Relaxed structures: CsKNa2Te2

In CsKNa2Te2, a fraction x of the Na atoms was replaced by Li. Every composition used one cell of 12 atoms with 4 of these sites, and the atoms and the lattice relaxed.

CsKNa2Te2 (P4mm), relaxed in WC (GPAW):
{"group": "P4mm", "cell": {"a": 5.144, "c": 8.43}, "sites": [["Cs", "1a", 0, 0, 0.0017], ["K", "1b", 0.5, 0.5, 0.3098], ["Na", "2c", 0, 0.5, 0.6533], ["Te", "1a", 0, 0, 0.4398], ["Te", "1b", 0.5, 0.5, 0.8668]]}

CsKNa2Te2 (P4mm), relaxed in vdW-DF2 (VASP):
{"group": "P4mm", "cell": {"a": 5.284, "c": 8.624}, "sites": [["Cs", "1b", 0.5, 0.5, 0.0035], ["K", "1a", 0, 0, 0.3091], ["Na", "2c", 0, 0.5, 0.6527], ["Te", "1a", 0, 0, 0.8633], ["Te", "1b", 0.5, 0.5, 0.4435]]}

CsKNa2Te2 (P4mm), relaxed in r2SCAN+D3(BJ) (our DFT code):
{"group": "P4mm", "cell": {"a": 5.158, "c": 8.372}, "sites": [["Cs", "1a", 0, 0, 0.0008], ["K", "1b", 0.5, 0.5, 0.3111], ["Na", "2c", 0, 0.5, 0.6531], ["Te", "1a", 0, 0, 0.4428], ["Te", "1b", 0.5, 0.5, 0.8637]]}

Cs2K2Na3LiTe4 (Fmm2), relaxed in PBEsol (our DFT code):
{"group": "Fmm2", "cell": {"a": 10.183, "b": 10.196, "c": 16.527}, "sites": [["Cs", "8c", 0, 0.2469, 0.2494], ["K", "8d", 0.2469, 0, 0.4082], ["Li", "4a", 0, 0, 0.5776], ["Na", "4a", 0, 0, 0.0752], ["Na", "8b", 0.25, 0.25, 0.0763], ["Te", "8c", 0, 0.2387, 0.473], ["Te", "8d", 0.2403, 0, 0.6791]]}

Cs2K2Na3LiTe4 (Fmm2), relaxed in vdW-DF2 (VASP):
{"group": "Fmm2", "cell": {"a": 10.466, "b": 10.48, "c": 17.048}, "sites": [["Cs", "8c", 0, 0.2467, 0.2512], ["K", "8d", 0.2478, 0, 0.4071], ["Li", "4a", 0, 0, 0.5776], ["Na", "4a", 0, 0, 0.0749], ["Na", "8b", 0.25, 0.25, 0.076], ["Te", "8c", 0, 0.2401, 0.4741], ["Te", "8d", 0.2415, 0, 0.6777]]}

CsKNaLiTe2 (Pmm2), relaxed in r2SCAN (our DFT code):
{"group": "Pmm2", "cell": {"a": 5.085, "b": 5.117, "c": 8.324}, "sites": [["Cs", "1a", 0, 0, 0.0019], ["K", "1d", 0.5, 0.5, 0.6728], ["Li", "1b", 0, 0.5, 0.3474], ["Na", "1c", 0.5, 0, 0.3492], ["Te", "1a", 0, 0, 0.5492], ["Te", "1d", 0.5, 0.5, 0.1548]]}

CsKNaLiTe2 (Pmm2), relaxed in PBEsol (our DFT code):
{"group": "Pmm2", "cell": {"a": 5.02, "b": 5.043, "c": 8.22}, "sites": [["Cs", "1a", 0, 0, 0.0021], ["K", "1d", 0.5, 0.5, 0.6757], ["Li", "1b", 0, 0.5, 0.3473], ["Na", "1c", 0.5, 0, 0.3487], ["Te", "1a", 0, 0, 0.5511], ["Te", "1d", 0.5, 0.5, 0.1505]]}

CsKNaLiTe2 (Pmm2), relaxed in WC (GPAW):
{"group": "Pmm2", "cell": {"a": 5.031, "b": 5.052, "c": 8.249}, "sites": [["Cs", "1a", 0, 0, 0.0017], ["K", "1d", 0.5, 0.5, 0.6767], ["Li", "1b", 0, 0.5, 0.3473], ["Na", "1c", 0.5, 0, 0.3485], ["Te", "1a", 0, 0, 0.5514], ["Te", "1d", 0.5, 0.5, 0.1497]]}

CsKNaLiTe2 (Pmm2), relaxed in vdW-DF2 (VASP):
{"group": "Pmm2", "cell": {"a": 5.16, "b": 5.187, "c": 8.497}, "sites": [["Cs", "1a", 0, 0, 0.9977], ["K", "1d", 0.5, 0.5, 0.6789], ["Li", "1b", 0, 0.5, 0.347], ["Na", "1c", 0.5, 0, 0.3493], ["Te", "1a", 0, 0, 0.5495], ["Te", "1d", 0.5, 0.5, 0.1529]]}

CsKNaLiTe2 (Pmm2), relaxed in r2SCAN+D3(BJ) (our DFT code):
{"group": "Pmm2", "cell": {"a": 5.045, "b": 5.066, "c": 8.218}, "sites": [["Cs", "1a", 0, 0, 0.001], ["K", "1d", 0.5, 0.5, 0.6772], ["Li", "1b", 0, 0.5, 0.3476], ["Na", "1c", 0.5, 0, 0.3486], ["Te", "1a", 0, 0, 0.5491], ["Te", "1d", 0.5, 0.5, 0.1518]]}

CsKNaLiTe2 (Pmm2), relaxed in rev-vdW-DF2 (CP2K):
{"group": "Pmm2", "cell": {"a": 5.087, "b": 5.1, "c": 8.325}, "sites": [["Cs", "1b", 0, 0.5, 0.9997], ["K", "1c", 0.5, 0, 0.6787], ["Li", "1a", 0, 0, 0.3471], ["Na", "1d", 0.5, 0.5, 0.3495], ["Te", "1b", 0, 0.5, 0.5504], ["Te", "1c", 0.5, 0, 0.1499]]}

Cs2K2NaLi3Te4 (Fmm2), relaxed in PBEsol (our DFT code):
{"group": "Fmm2", "cell": {"a": 9.911, "b": 9.94, "c": 16.232}, "sites": [["Cs", "8d", 0.2459, 0, 0.7484], ["K", "8c", 0, 0.2494, 0.9161], ["Li", "4a", 0, 0, 0.0755], ["Li", "8b", 0.25, 0.25, 0.0755], ["Na", "4a", 0, 0, 0.575], ["Te", "8c", 0, 0.2392, 0.1688], ["Te", "8d", 0.2397, 0, 0.9782]]}

Cs2K2NaLi3Te4 (Fmm2), relaxed in vdW-DF2 (VASP):
{"group": "Fmm2", "cell": {"a": 10.18, "b": 10.219, "c": 16.871}, "sites": [["Cs", "8d", 0.2459, 0, 0.7512], ["K", "8c", 0, 0.2499, 0.9145], ["Li", "4a", 0, 0, 0.0756], ["Li", "8b", 0.25, 0.25, 0.0757], ["Na", "4a", 0, 0, 0.5744], ["Te", "8c", 0, 0.2405, 0.1678], ["Te", "8d", 0.2409, 0, 0.9781]]}

CsKLi2Te2 (P4mm), relaxed in WC (GPAW):
{"group": "P4mm", "cell": {"a": 4.888, "c": 8.144}, "sites": [["Cs", "1b", 0.5, 0.5, 0.9972], ["K", "1a", 0, 0, 0.3401], ["Li", "2c", 0, 0.5, 0.6494], ["Te", "1a", 0, 0, 0.8277], ["Te", "1b", 0.5, 0.5, 0.4608]]}

CsKLi2Te2 (P4mm), relaxed in vdW-DF2 (VASP):
{"group": "P4mm", "cell": {"a": 5.013, "c": 8.446}, "sites": [["Cs", "1a", 0, 0, 0.0032], ["K", "1b", 0.5, 0.5, 0.3379], ["Li", "2c", 0, 0.5, 0.6493], ["Te", "1a", 0, 0, 0.4603], ["Te", "1b", 0.5, 0.5, 0.8247]]}

CsKLi2Te2 (P4mm), relaxed in r2SCAN+D3(BJ) (our DFT code):
{"group": "P4mm", "cell": {"a": 4.895, "c": 8.135}, "sites": [["Cs", "1a", 0, 0, 0], ["K", "1b", 0.5, 0.5, 0.337], ["Li", "2c", 0, 0.5, 0.6494], ["Te", "1a", 0, 0, 0.4621], ["Te", "1b", 0.5, 0.5, 0.8268]]}

CsKLi2Te2 (P4mm), relaxed in rev-vdW-DF2 (CP2K):
{"group": "P4mm", "cell": {"a": 4.933, "c": 8.206}, "sites": [["Cs", "1a", 0, 0, 0.0005], ["K", "1b", 0.5, 0.5, 0.3359], ["Li", "2c", 0, 0.5, 0.6495], ["Te", "1a", 0, 0, 0.4615], ["Te", "1b", 0.5, 0.5, 0.8278]]}
